Relaxed structures: SnSi4C5

In SnSi4C5, one Si atom in 16 (site 1 of 4) was replaced by B, Ga or Sb. All runs used one cell of 40 atoms, in which the atoms and the lattice relaxed.

B substituting for Si (site 1 of 4) in SnSi4C5 (P3m1), 1 in 16, relaxed in r2SCAN (VASP):
{"group": "P3m1", "cell": {"a": 6.305, "c": 13.048}, "sites": [["B", "1a", 0, 0, 0.8087], ["C", "1a", 0, 0, 0.5681], ["C", "1a", 0, 0, 0.9407], ["C", "1b", "1/3", "2/3", 0.327], ["C", "1c", "2/3", "1/3", 0.1406], ["C", "1c", "2/3", "1/3", 0.7586], ["C", "3d", 0.0008, 0.5004, 0.5696], ["C", "3d", 0.1592, 0.3184, 0.7617], ["C", "3d", 0.1659, 0.3319, 0.1391], ["C", "3d", 0.3335, 0.1667, 0.3281], ["C", "3d", 0.5003, 0.0006, 0.9499], ["Si", "1b", "1/3", "2/3", 0.1843], ["Si", "1c", "2/3", "1/3", 0.6156], ["Si", "1c", "2/3", "1/3", 0.9951], ["Si", "3d", 0.0005, 0.5002, 0.8052], ["Si", "3d", 0.1645, 0.329, 0.9923], ["Si", "3d", 0.1648, 0.3297, 0.6185], ["Si", "3d", 0.333, 0.1665, 0.1858], ["Sn", "1a", 0, 0, 0.4027], ["Sn", "3d", 0.0006, 0.5003, 0.403]]}

B substituting for Si (site 1 of 4) in SnSi4C5 (P3m1), 1 in 16, relaxed in PBEsol (VASP):
{"group": "P3m1", "cell": {"a": 6.299, "c": 13.039}, "sites": [["B", "1a", 0, 0, 0.8081], ["C", "1a", 0, 0, 0.5677], ["C", "1a", 0, 0, 0.9398], ["C", "1b", "1/3", "2/3", 0.3271], ["C", "1c", "2/3", "1/3", 0.1407], ["C", "1c", "2/3", "1/3", 0.7587], ["C", "3d", 0.0011, 0.5005, 0.5696], ["C", "3d", 0.1578, 0.3157, 0.7621], ["C", "3d", 0.1659, 0.3317, 0.1391], ["C", "3d", 0.3336, 0.1668, 0.3283], ["C", "3d", 0.5003, 0.0005, 0.9499], ["Si", "1b", "1/3", "2/3", 0.184], ["Si", "1c", "2/3", "1/3", 0.6154], ["Si", "1c", "2/3", "1/3", 0.9949], ["Si", "3d", 0.0006, 0.5003, 0.8049], ["Si", "3d", 0.1643, 0.3286, 0.992], ["Si", "3d", 0.1647, 0.3295, 0.6185], ["Si", "3d", 0.333, 0.1665, 0.1857], ["Sn", "1a", 0, 0, 0.403], ["Sn", "3d", 0.0007, 0.5003, 0.4035]]}

Ga substituting for Si (site 1 of 4) in SnSi4C5 (P3m1), 1 in 16, relaxed in r2SCAN (VASP):
{"group": "P3m1", "cell": {"a": 6.357, "c": 13.147}, "sites": [["C", "1a", 0, 0, 0.5684], ["C", "1a", 0, 0, 0.9589], ["C", "1b", "1/3", "2/3", 0.3295], ["C", "1c", "2/3", "1/3", 0.1407], ["C", "1c", "2/3", "1/3", 0.7576], ["C", "3d", 0.0004, 0.5002, 0.9498], ["C", "3d", 0.1678, 0.3355, 0.1423], ["C", "3d", 0.1743, 0.3486, 0.7555], ["C", "3d", 0.333, 0.1665, 0.3283], ["C", "3d", 0.5005, 0.0009, 0.5665], ["Ga", "1a", 0, 0, 0.8063], ["Si", "1b", "1/3", "2/3", 0.1883], ["Si", "1c", "2/3", "1/3", 0.6139], ["Si", "1c", "2/3", "1/3", 0.9951], ["Si", "3d", 0.0039, 0.5019, 0.8043], ["Si", "3d", 0.166, 0.332, 0.9971], ["Si", "3d", 0.1678, 0.3357, 0.6147], ["Si", "3d", 0.3331, 0.1666, 0.1868], ["Sn", "1a", 0, 0, 0.4021], ["Sn", "3d", 0.5003, 0.0007, 0.4013]]}

Ga substituting for Si (site 1 of 4) in SnSi4C5 (P3m1), 1 in 16, relaxed in PBEsol (VASP):
{"group": "P3m1", "cell": {"a": 6.353, "c": 13.139}, "sites": [["C", "1a", 0, 0, 0.5681], ["C", "1a", 0, 0, 0.9586], ["C", "1b", "1/3", "2/3", 0.3298], ["C", "1c", "2/3", "1/3", 0.1407], ["C", "1c", "2/3", "1/3", 0.7578], ["C", "3d", 0.0004, 0.5002, 0.9499], ["C", "3d", 0.1678, 0.3356, 0.1423], ["C", "3d", 0.1738, 0.3477, 0.7557], ["C", "3d", 0.3329, 0.1665, 0.3284], ["C", "3d", 0.5005, 0.0009, 0.5664], ["Ga", "1a", 0, 0, 0.8062], ["Si", "1b", "1/3", "2/3", 0.1883], ["Si", "1c", "2/3", "1/3", 0.6138], ["Si", "1c", "2/3", "1/3", 0.9949], ["Si", "3d", 0.0037, 0.5018, 0.8041], ["Si", "3d", 0.1661, 0.3322, 0.9969], ["Si", "3d", 0.1678, 0.3355, 0.6145], ["Si", "3d", 0.3331, 0.1666, 0.1866], ["Sn", "1a", 0, 0, 0.4024], ["Sn", "3d", 0.5004, 0.0007, 0.4017]]}

Sb substituting for Si (site 1 of 4) in SnSi4C5 (P3m1), 1 in 16, relaxed in r2SCAN (VASP):
{"group": "P3m1", "cell": {"a": 6.408, "c": 13.156}, "sites": [["C", "1a", 0, 0, 0.5697], ["C", "1a", 0, 0, 0.9639], ["C", "1b", "1/3", "2/3", 0.3305], ["C", "1c", "2/3", "1/3", 0.1418], ["C", "1c", "2/3", "1/3", 0.7574], ["C", "3d", 0.0004, 0.5002, 0.9504], ["C", "3d", 0.1678, 0.3355, 0.1438], ["C", "3d", 0.1802, 0.3603, 0.753], ["C", "3d", 0.3327, 0.1663, 0.3291], ["C", "3d", 0.5006, 0.0013, 0.5655], ["Sb", "1a", 0, 0, 0.8043], ["Si", "1b", "1/3", "2/3", 0.1911], ["Si", "1c", "2/3", "1/3", 0.6108], ["Si", "1c", "2/3", "1/3", 0.9984], ["Si", "3d", 0.0011, 0.5005, 0.8055], ["Si", "3d", 0.1694, 0.3389, 0.0018], ["Si", "3d", 0.1696, 0.3391, 0.6082], ["Si", "3d", 0.3334, 0.1667, 0.1892], ["Sn", "1a", 0, 0, 0.3991], ["Sn", "3d", 0.5005, 0.001, 0.3979]]}

Sb substituting for Si (site 1 of 4) in SnSi4C5 (P3m1), 1 in 16, relaxed in PBEsol (VASP):
{"group": "P3m1", "cell": {"a": 6.405, "c": 13.141}, "sites": [["C", "1a", 0, 0, 0.5695], ["C", "1a", 0, 0, 0.9641], ["C", "1b", "1/3", "2/3", 0.331], ["C", "1c", "2/3", "1/3", 0.1421], ["C", "1c", "2/3", "1/3", 0.7573], ["C", "3d", 0.0003, 0.5001, 0.9504], ["C", "3d", 0.1677, 0.3355, 0.1441], ["C", "3d", 0.1803, 0.3606, 0.7528], ["C", "3d", 0.3326, 0.1663, 0.3295], ["C", "3d", 0.5008, 0.0015, 0.5652], ["Sb", "1a", 0, 0, 0.8041], ["Si", "1b", "1/3", "2/3", 0.191], ["Si", "1c", "2/3", "1/3", 0.6106], ["Si", "1c", "2/3", "1/3", 0.9982], ["Si", "3d", 0.0005, 0.5003, 0.8054], ["Si", "3d", 0.1695, 0.339, 0.6078], ["Si", "3d", 0.1696, 0.3392, 0.0017], ["Si", "3d", 0.3334, 0.1667, 0.1891], ["Sn", "1a", 0, 0, 0.3995], ["Sn", "3d", 0.5005, 0.001, 0.3982]]}
